Crystal record: GeFe2O4 (I41/amd)

The starting structure is Materials Project mp-22421.

VASP relaxed the atoms and the lattice in PBE+U, with PBE PAW potentials (O, Fe_pv, Ge_d), a 520 eV cutoff, Gaussian smearing of 0.05 eV, U = 5.3 eV on Fe d and 5×5×5 k-points along the computed cell's own vectors. r2SCAN was run once at that geometry, with no U, from the same starting spins. The spins are collinear and spin–orbit coupling is left out, so no moment has an orbital part. An atom's moment is the part within a sphere round it, so the atoms' moments needn't add up to the cell's. In a test, such moments on V to Ni lay typically 0.2 to 0.4 μB from measured ordered moments. In a test, a search of spin orders like the one below ended with antiparallel spins for three in four known antiferromagnets, and with parallel ones for seven in eight ferromagnets.

Computing times, on virtual CPUs of a shared Intel Xeon server
Method | k-points | Work | Runs | Total CPU time
PBE+U (VASP) | 5×5×5 | 1 cell of 14 atoms, relaxed | 7 | 4 h
r2SCAN (VASP) | 5×5×5 | 1 cell of 14 atoms, fixed geometry | 1 | 3.1 h
A total includes any relaxation, mostly from another method's geometry, and further runs for band edges, spin states, other properties or references, whose cells and meshes can differ.

The relaxed crystal lies within 0.1 Å of the higher symmetry Fd-3m. In a test of crystals so near a higher symmetry, about one in twenty had stopped over 1 meV per atom short of its minimum. The PBE+U formation energy is against the pure elements, each relaxed by the same method but with no U on Fe. It includes the fitted corrections of Wang et al. (2021) that the Materials Project uses: −0.687 eV for each O and −2.256 eV for each Fe. In a test on known compounds, such values lay typically 0.05 eV per atom from measured enthalpies, and over 0.18 in one case of ten. It doesn't show whether the crystal is stable against other compounds.

The crystal is tetragonal (I41/amd). Its 14-atom cell in fractional coordinates:
a, b, c = 6.04, 6.029, 6.029 Å; α, β, γ = 60.13°, 59.94°, 59.94°
O 0.372 0.8839 0.3721
O 0.878 0.8779 0.3661
O 0.8779 0.878 0.878
O 0.3661 0.878 0.878
O 0.3721 0.372 0.372
O 0.8839 0.372 0.372
O 0.878 0.3661 0.8779
O 0.372 0.3721 0.8839
Fe 0.625 0.625 0.625
Fe 0.125 0.625 0.625
Fe 0.625 0.625 0.125
Fe 0.625 0.125 0.625
Ge 0.25 0.25 0.25
Ge 0 0 0

Spin moments in μB, in the same order of atoms:
PBE+U: 0.02 0.02 −0.02 −0.02 −0.02 −0.02 0.02 0.02 3.74 3.74 −3.74 −3.74 0.00 0.00
r2SCAN: 0.05 0.05 −0.05 −0.05 −0.05 −0.05 0.05 0.05 3.63 3.63 −3.63 −3.63 0.00 0.00

Property | Method and value
Net spin moment of the 14-atom cell | PBE+U gives 0.00 μB, r2SCAN gives 0.00 μB
Formation energy | PBE+U gives −1.832 eV/atom
Volume | PBE+U gives 11.09 Å³ per atom

In PBE+U the state given has antiparallel spins that cancel, and a gap at the computed k-points. Its spins started with sizes of 5 μB on Fe. The crystal was first relaxed from a start with parallel spins, and two other patterns of signs were then tried at that geometry. The lower lay 7 meV per atom of Fe below the first state, so it was relaxed in its turn and is the one given. The first had parallel spins, with a net moment of 16.00 μB for this cell. So small a difference leaves the true order open. The relaxation kept the symmetry of the atoms and their starting spins. Any distortions of under 0.02 Å were then averaged out. The crystal started in the space group Fd-3m and ended in I41/amd. That change may belong to this one state at 0 K, and need not be seen in a sample.

The measured ordered moment of Fe is 3 μB (Chaix et al., 2025; on samples of about this composition whose sites are disordered; it includes the orbital moment), while PBE+U gives 3.74 μB.